Computed properties of ZrSi2C2Sn (P3m1)

ZrSi2C2Sn was modelled from GeSi2C2Sn (P3m1; itself made from SiC by substitution) by replacing Ge by Zr.

PBEsol: plane-wave DFT (VASP), gave the structure
PET-OMAD-S: machine-learned potential, relaxed for itself

Computing times, on virtual CPUs of a shared server
Method | k-points | One run
PBEsol (VASP) | 11×11×4 | 95 s on 1 CPU
PET-OMAD-S | n/a | under 1 s on 1 CPU
One run is the wall time to compute the 6-atom cell from scratch, at fixed geometry with those k-points, plus any analysis of its bands, orbitals and charges, which differs between methods.

The cell's proportions changed by 29% as it relaxed. A machine-learned potential finds that this structure, once disturbed, distorts and gains at least 90 meV per atom. The density of states is a broadened average over interpolated bands, and can be 20% or more from the value at the Fermi level itself. The formation energy's elemental references include diamond-cubic C.

{"space_group": "P3m1 (No. 156)", "abc_angstrom": [3.215, 3.215, 10.429], "angles": [90, 90, 120], "sites": [["C", "1c", 0.6667, 0.3333, 0.4021], ["C", "1b", 0.3333, 0.6667, 0.6376], ["Si", "1c", 0.6667, 0.3333, 0.577], ["Si", "1b", 0.3333, 0.6667, 0.8159], ["Zr", "1a", 0, 0, 0.0137], ["Sn", "1a", 0, 0, 0.3037]]}

Property | PBEsol | PET-OMAD-S
Formation energy (eV/atom) | 0.286 | 0.266
Volume per atom (Å³) | 15.56 | 15.46
Density of states at E_F (states/eV per atom) | 0.56 | n/a

It has no band gap in PBEsol.

At 0 K, PET-OMAD-S finds it unstable against strain. In PBEsol it is unstable against its elements.